IrFeBi2O8 (Cmmm)

The starting structure is a calculated one from the Alexandria database (agm004902315).

r2SCAN: meta-GGA DFT (VASP), gave the structure
PBEsol: plane-wave DFT (VASP), relaxed for itself
SevenNet-l3i5: machine-learned potential, relaxed for itself
OFR2: meta-GGA DFT (VASP), at the r2SCAN geometry

Computing times, on virtual CPUs of a shared AMD EPYC server
Method | k-points | One run
r2SCAN (VASP) | 7×5×7 | not given
r2SCAN (GPAW) | 7×5×7 | 13 min on 8 CPUs
PBEsol (VASP) | 7×5×7 | not given
OFR2 (VASP) | 7×5×7 | not given
HSE06 (VASP) | 4×3×4 | not given
SevenNet-l3i5 | n/a | 1 s on 1 CPU
One run is the wall time to compute the 12-atom cell from scratch, at fixed geometry with those k-points, plus any analysis of its bands, orbitals and charges, which differs between methods.

r2SCAN tends to overstate a metal's moments. OFR2 is an orbital-free form of r2SCAN, made for metals, which takes the density's Laplacian in place of the kinetic energy density. The density of states is a broadened average over interpolated bands, and can be 20% or more from the value at the Fermi level itself. The spins were started parallel, and another order may lie lower.

Orthorhombic, Cmmm (No. 65), with a = 6.740 Å, b = 6.791 Å, c = 6.666 Å
O 4g (0.210, 0, 0), 4h (0.215, 0, 1/2), 8n (0, 0.323, 0.253)
Fe 2b (0, 1/2, 0)
Ir 2c (0, 1/2, 1/2)
Bi 4k (0, 0, 0.246)

At 0 K, SevenNet-l3i5 finds no imaginary vibration in a supercell of 48 atoms.

Property | Method and value
Formation energy (eV/atom) | r2SCAN gives −1.058
Spin moment per atom (μB) | r2SCAN gives 0.46, PBEsol gives 0.27, OFR2 gives 0.44
Volume per atom (Å³) | r2SCAN gives 12.71, SevenNet-l3i5 gives 13.47
Bulk modulus (GPa) | SevenNet-l3i5 gives 131
Density of states within 0.4 eV of E_F (states/eV per atom) | r2SCAN gives 0.32, PBEsol gives 0.62, OFR2 gives 0.46

It has no band gap in r2SCAN, and the states at the Fermi level are mainly O p and Ir d.